Relaxed structures: Zr2BiAs

In Zr2BiAs, every Zr atom was replaced by Ti or Hf. Each began in the structure of Zr2BiAs, and the atoms and the lattice relaxed within its symmetry.

Zr2BiAs (R-3m), relaxed in r2SCAN (our DFT code):
{"group": "R-3m", "cell": {"a": 3.983, "c": 20.38}, "sites": [["As", "3b", 0, 0, 0.5], ["Bi", "3a", 0, 0, 0], ["Zr", "6c", 0, 0, 0.2346]]}

Zr2BiAs (R-3m), relaxed in PBEsol (our DFT code):
{"group": "R-3m", "cell": {"a": 3.926, "c": 20.317}, "sites": [["As", "3b", 0, 0, 0.5], ["Bi", "3a", 0, 0, 0], ["Zr", "6c", 0, 0, 0.2345]]}

Zr2BiAs (R-3m), relaxed in LDA (GPAW):
{"group": "R-3m", "cell": {"a": 3.893, "c": 20.124}, "sites": [["As", "3b", 0, 0, 0.5], ["Bi", "3a", 0, 0, 0], ["Zr", "6c", 0, 0, 0.2348]]}

Zr2BiAs (R-3m), relaxed in r2SCAN+rVV10 (VASP):
{"group": "R-3m", "cell": {"a": 3.972, "c": 20.352}, "sites": [["As", "3b", 0, 0, 0.5], ["Bi", "3a", 0, 0, 0], ["Zr", "6c", 0, 0, 0.2346]]}

Zr2BiAs (R-3m), relaxed in SCAN+rVV10 (VASP):
{"group": "R-3m", "cell": {"a": 3.951, "c": 20.264}, "sites": [["As", "3b", 0, 0, 0.5], ["Bi", "3a", 0, 0, 0], ["Zr", "6c", 0, 0, 0.235]]}

Zr2BiAs (R-3m), relaxed in HSE06 (our DFT code):
{"group": "R-3m", "cell": {"a": 3.953, "c": 20.349}, "sites": [["As", "3b", 0, 0, 0.5], ["Bi", "3a", 0, 0, 0], ["Zr", "6c", 0, 0, 0.2344]]}

Zr2BiAs (R-3m), relaxed in AM05 (SIESTA):
{"group": "R-3m", "cell": {"a": 3.948, "c": 20.328}, "sites": [["As", "3b", 0, 0, 0.5], ["Bi", "3a", 0, 0, 0], ["Zr", "6c", 0, 0, 0.2344]]}

Ti2BiAs (R-3m), relaxed in PBEsol (our DFT code):
{"group": "R-3m", "cell": {"a": 3.739, "c": 19.429}, "sites": [["As", "3b", 0, 0, 0.5], ["Bi", "3a", 0, 0, 0], ["Ti", "6c", 0, 0, 0.2325]]}

Ti2BiAs (R-3m), relaxed in LDA (GPAW):
{"group": "R-3m", "cell": {"a": 3.704, "c": 19.227}, "sites": [["As", "3b", 0, 0, 0.5], ["Bi", "3a", 0, 0, 0], ["Ti", "6c", 0, 0, 0.233]]}

Ti2BiAs (R-3m), relaxed in r2SCAN+rVV10 (VASP):
{"group": "R-3m", "cell": {"a": 3.777, "c": 19.473}, "sites": [["As", "3b", 0, 0, 0.5], ["Bi", "3a", 0, 0, 0], ["Ti", "6c", 0, 0, 0.2328]]}

Ti2BiAs (R-3m), relaxed in SCAN+rVV10 (VASP):
{"group": "R-3m", "cell": {"a": 3.758, "c": 19.293}, "sites": [["As", "3b", 0, 0, 0.5], ["Bi", "3a", 0, 0, 0], ["Ti", "6c", 0, 0, 0.2335]]}

Ti2BiAs (R-3m), relaxed in HSE06 (our DFT code):
{"group": "R-3m", "cell": {"a": 3.761, "c": 19.376}, "sites": [["As", "3b", 0, 0, 0.5], ["Bi", "3a", 0, 0, 0], ["Ti", "6c", 0, 0, 0.2322]]}

Hf2BiAs (R-3m), relaxed in PBEsol (our DFT code):
{"group": "R-3m", "cell": {"a": 3.918, "c": 19.984}, "sites": [["As", "3b", 0, 0, 0.5], ["Bi", "3a", 0, 0, 0], ["Hf", "6c", 0, 0, 0.2336]]}

Hf2BiAs (R-3m), relaxed in LDA (GPAW):
{"group": "R-3m", "cell": {"a": 3.884, "c": 19.811}, "sites": [["As", "3b", 0, 0, 0.5], ["Bi", "3a", 0, 0, 0], ["Hf", "6c", 0, 0, 0.234]]}

Hf2BiAs (R-3m), relaxed in r2SCAN+rVV10 (VASP):
{"group": "R-3m", "cell": {"a": 3.947, "c": 19.977}, "sites": [["As", "3b", 0, 0, 0.5], ["Bi", "3a", 0, 0, 0], ["Hf", "6c", 0, 0, 0.2335]]}

Hf2BiAs (R-3m), relaxed in SCAN+rVV10 (VASP):
{"group": "R-3m", "cell": {"a": 3.918, "c": 19.805}, "sites": [["As", "3b", 0, 0, 0.5], ["Bi", "3a", 0, 0, 0], ["Hf", "6c", 0, 0, 0.2339]]}

Hf2BiAs (R-3m), relaxed in HSE06 (our DFT code):
{"group": "R-3m", "cell": {"a": 3.952, "c": 20.047}, "sites": [["As", "3b", 0, 0, 0.5], ["Bi", "3a", 0, 0, 0], ["Hf", "6c", 0, 0, 0.2336]]}

Hf2BiAs (R-3m), relaxed in AM05 (SIESTA):
{"group": "R-3m", "cell": {"a": 3.94, "c": 19.922}, "sites": [["As", "3b", 0, 0, 0.5], ["Bi", "3a", 0, 0, 0], ["Hf", "6c", 0, 0, 0.2336]]}

Ti2BiAs (R-3m), held on the lattice of Zr2BiAs, relaxed in r2SCAN (our DFT code):
{"group": "R-3m", "cell": {"a": 3.982, "c": 20.381}, "sites": [["As", "3b", 0, 0, 0.5], ["Bi", "3a", 0, 0, 0], ["Ti", "6c", 0, 0, 0.2295]]}

Ti2BiAs (R-3m), held on the lattice of Zr2BiAs, relaxed in PBEsol (our DFT code):
{"group": "R-3m", "cell": {"a": 3.926, "c": 20.318}, "sites": [["As", "3b", 0, 0, 0.5], ["Bi", "3a", 0, 0, 0], ["Ti", "6c", 0, 0, 0.2288]]}

Ti2BiAs (R-3m), held on the lattice of Zr2BiAs, relaxed in LDA (GPAW):
{"group": "R-3m", "cell": {"a": 3.893, "c": 20.123}, "sites": [["As", "3b", 0, 0, 0.5], ["Bi", "3a", 0, 0, 0], ["Ti", "6c", 0, 0, 0.2297]]}

Ti2BiAs (R-3m), held on the lattice of Zr2BiAs, relaxed in r2SCAN+rVV10 (VASP):
{"group": "R-3m", "cell": {"a": 3.972, "c": 20.352}, "sites": [["As", "3b", 0, 0, 0.5], ["Bi", "3a", 0, 0, 0], ["Ti", "6c", 0, 0, 0.2298]]}

Ti2BiAs (R-3m), held on the lattice of Zr2BiAs, relaxed in SCAN+rVV10 (VASP):
{"group": "R-3m", "cell": {"a": 3.953, "c": 20.256}, "sites": [["As", "3b", 0, 0, 0.5], ["Bi", "3a", 0, 0, 0], ["Ti", "6c", 0, 0, 0.2296]]}

Ti2BiAs (R-3m), held on the lattice of Zr2BiAs, relaxed in HSE06 (our DFT code):
{"group": "R-3m", "cell": {"a": 3.953, "c": 20.347}, "sites": [["As", "3b", 0, 0, 0.5], ["Bi", "3a", 0, 0, 0], ["Ti", "6c", 0, 0, 0.2285]]}
